Relaxed structures: Ba3LaTe4

In Ba3LaTe4, one Ba atom in 12 (site 1 of 2) was replaced by K or Ca. All runs used one cell of 32 atoms, in which the atoms and the lattice relaxed.

Ba3LaTe4 (Cmmm), relaxed in r2SCAN:
{"group": "Cmmm", "cell": {"a": 9.792, "b": 13.782, "c": 4.849}, "sites": [["Ba", "2a", 0, 0, 0], ["Ba", "4f", 0.25, 0.25, 0.5], ["La", "2b", 0, 0.5, 0], ["Te", "4h", 0.2341, 0.5, 0.5], ["Te", "4i", 0, 0.2594, 0]]}

Ba3LaTe4 (Cmmm), relaxed in PBEsol:
{"group": "Cmmm", "cell": {"a": 9.627, "b": 13.54, "c": 4.763}, "sites": [["Ba", "2a", 0, 0, 0], ["Ba", "4f", 0.25, 0.25, 0.5], ["La", "2b", 0, 0.5, 0], ["Te", "4h", 0.234, 0.5, 0.5], ["Te", "4i", 0, 0.2595, 0]]}

Ba3LaTe4 (Cmmm), relaxed in HSE06:
{"group": "Cmmm", "cell": {"a": 9.757, "b": 13.73, "c": 4.828}, "sites": [["Ba", "2a", 0, 0, 0], ["Ba", "4f", 0.25, 0.25, 0.5], ["La", "2b", 0, 0.5, 0], ["Te", "4h", 0.234, 0.5, 0.5], ["Te", "4i", 0, 0.2596, 0]]}

Ba3LaTe4 (Cmmm), relaxed in HSEsol:
{"group": "Cmmm", "cell": {"a": 9.649, "b": 13.573, "c": 4.773}, "sites": [["Ba", "2a", 0, 0, 0], ["Ba", "4f", 0.25, 0.25, 0.5], ["La", "2b", 0, 0.5, 0], ["Te", "4h", 0.2343, 0.5, 0.5], ["Te", "4i", 0, 0.2594, 0]]}

K substituting for Ba (site 1 of 2) in Ba3LaTe4 (Cmmm), 1 in 12, relaxed in r2SCAN:
{"group": "Immm", "cell": {"a": 9.832, "b": 13.807, "c": 19.382}, "sites": [["Ba", "2c", 0, 0, 0.5], ["Ba", "4i", 0, 0, 0.2492], ["Ba", "16o", 0.2493, 0.2492, 0.1245], ["K", "2a", 0, 0, 0], ["La", "2b", 0, 0.5, 0.5], ["La", "2d", 0, 0.5, 0], ["La", "4j", 0, 0.5, 0.2482], ["Te", "4g", 0, 0.2638, 0], ["Te", "4h", 0, 0.2597, 0.5], ["Te", "8l", 0, 0.2591, 0.25], ["Te", "8m", 0.2291, 0.5, 0.3737], ["Te", "8m", 0.2355, 0.5, 0.1252]]}

K substituting for Ba (site 1 of 2) in Ba3LaTe4 (Cmmm), 1 in 12, relaxed in PBEsol:
{"group": "Immm", "cell": {"a": 9.669, "b": 13.567, "c": 19.039}, "sites": [["Ba", "2c", 0, 0, 0.5], ["Ba", "4i", 0, 0, 0.2493], ["Ba", "16o", 0.2494, 0.2492, 0.1245], ["K", "2a", 0, 0, 0], ["La", "2b", 0, 0.5, 0.5], ["La", "2d", 0, 0.5, 0], ["La", "4j", 0, 0.5, 0.2482], ["Te", "4g", 0, 0.2637, 0], ["Te", "4h", 0, 0.2597, 0.5], ["Te", "8l", 0, 0.2592, 0.2501], ["Te", "8m", 0.229, 0.5, 0.3735], ["Te", "8m", 0.2354, 0.5, 0.125]]}

K substituting for Ba (site 1 of 2) in Ba3LaTe4 (Cmmm), 1 in 12, relaxed in HSE06:
{"group": "Immm", "cell": {"a": 9.804, "b": 13.759, "c": 19.295}, "sites": [["Ba", "2c", 0, 0, 0.5], ["Ba", "4i", 0, 0, 0.2494], ["Ba", "16o", 0.2494, 0.2492, 0.1244], ["K", "2a", 0, 0, 0], ["La", "2b", 0, 0.5, 0.5], ["La", "2d", 0, 0.5, 0], ["La", "4j", 0, 0.5, 0.2474], ["Te", "4g", 0, 0.2641, 0], ["Te", "4h", 0, 0.26, 0.5], ["Te", "8l", 0, 0.2593, 0.2499], ["Te", "8m", 0.2283, 0.5, 0.3734], ["Te", "8m", 0.2358, 0.5, 0.1252]]}

K substituting for Ba (site 1 of 2) in Ba3LaTe4 (Cmmm), 1 in 12, relaxed in HSEsol:
{"group": "Immm", "cell": {"a": 9.695, "b": 13.6, "c": 19.073}, "sites": [["Ba", "2c", 0, 0, 0.5], ["Ba", "4i", 0, 0, 0.2493], ["Ba", "16o", 0.2494, 0.2492, 0.1245], ["K", "2a", 0, 0, 0], ["La", "2b", 0, 0.5, 0.5], ["La", "2d", 0, 0.5, 0], ["La", "4j", 0, 0.5, 0.2477], ["Te", "4g", 0, 0.2636, 0], ["Te", "4h", 0, 0.2596, 0.5], ["Te", "8l", 0, 0.2591, 0.25], ["Te", "8m", 0.229, 0.5, 0.3736], ["Te", "8m", 0.236, 0.5, 0.1251]]}

Ca substituting for Ba (site 1 of 2) in Ba3LaTe4 (Cmmm), 1 in 12, relaxed in r2SCAN:
{"group": "Immm", "cell": {"a": 9.735, "b": 13.717, "c": 19.321}, "sites": [["Ba", "2c", 0, 0, 0.5], ["Ba", "4i", 0, 0, 0.2492], ["Ba", "16o", 0.249, 0.2497, 0.1247], ["Ca", "2a", 0, 0, 0], ["La", "2b", 0, 0.5, 0.5], ["La", "2d", 0, 0.5, 0], ["La", "4j", 0, 0.5, 0.2524], ["Te", "4g", 0, 0.2505, 0], ["Te", "4h", 0, 0.259, 0.5], ["Te", "8l", 0, 0.2601, 0.2508], ["Te", "8m", 0.2326, 0.5, 0.1259], ["Te", "8m", 0.2444, 0.5, 0.3805]]}

Ca substituting for Ba (site 1 of 2) in Ba3LaTe4 (Cmmm), 1 in 12, relaxed in PBEsol:
{"group": "Immm", "cell": {"a": 9.572, "b": 13.477, "c": 18.98}, "sites": [["Ba", "2c", 0, 0, 0.5], ["Ba", "4i", 0, 0, 0.2492], ["Ba", "16o", 0.2491, 0.2498, 0.1247], ["Ca", "2a", 0, 0, 0], ["La", "2b", 0, 0.5, 0.5], ["La", "2d", 0, 0.5, 0], ["La", "4j", 0, 0.5, 0.2531], ["Te", "4g", 0, 0.2512, 0], ["Te", "4h", 0, 0.259, 0.5], ["Te", "8l", 0, 0.26, 0.2507], ["Te", "8m", 0.2323, 0.5, 0.1261], ["Te", "8m", 0.2442, 0.5, 0.3803]]}

Ca substituting for Ba (site 1 of 2) in Ba3LaTe4 (Cmmm), 1 in 12, relaxed in HSE06:
{"group": "Immm", "cell": {"a": 9.702, "b": 13.666, "c": 19.236}, "sites": [["Ba", "2c", 0, 0, 0.5], ["Ba", "4i", 0, 0, 0.2493], ["Ba", "16o", 0.2491, 0.2497, 0.1247], ["Ca", "2a", 0, 0, 0], ["La", "2b", 0, 0.5, 0.5], ["La", "2d", 0, 0.5, 0], ["La", "4j", 0, 0.5, 0.2519], ["Te", "4g", 0, 0.2511, 0], ["Te", "4h", 0, 0.2593, 0.5], ["Te", "8l", 0, 0.2602, 0.2507], ["Te", "8m", 0.2327, 0.5, 0.1259], ["Te", "8m", 0.244, 0.5, 0.3804]]}

Ca substituting for Ba (site 1 of 2) in Ba3LaTe4 (Cmmm), 1 in 12, relaxed in HSEsol:
{"group": "Immm", "cell": {"a": 9.597, "b": 13.512, "c": 19.021}, "sites": [["Ba", "2c", 0, 0, 0.5], ["Ba", "4i", 0, 0, 0.2493], ["Ba", "16o", 0.2492, 0.2498, 0.1247], ["Ca", "2a", 0, 0, 0], ["La", "2b", 0, 0.5, 0.5], ["La", "2d", 0, 0.5, 0], ["La", "4j", 0, 0.5, 0.2524], ["Te", "4g", 0, 0.2512, 0], ["Te", "4h", 0, 0.259, 0.5], ["Te", "8l", 0, 0.2599, 0.2507], ["Te", "8m", 0.2329, 0.5, 0.126], ["Te", "8m", 0.2442, 0.5, 0.3803]]}
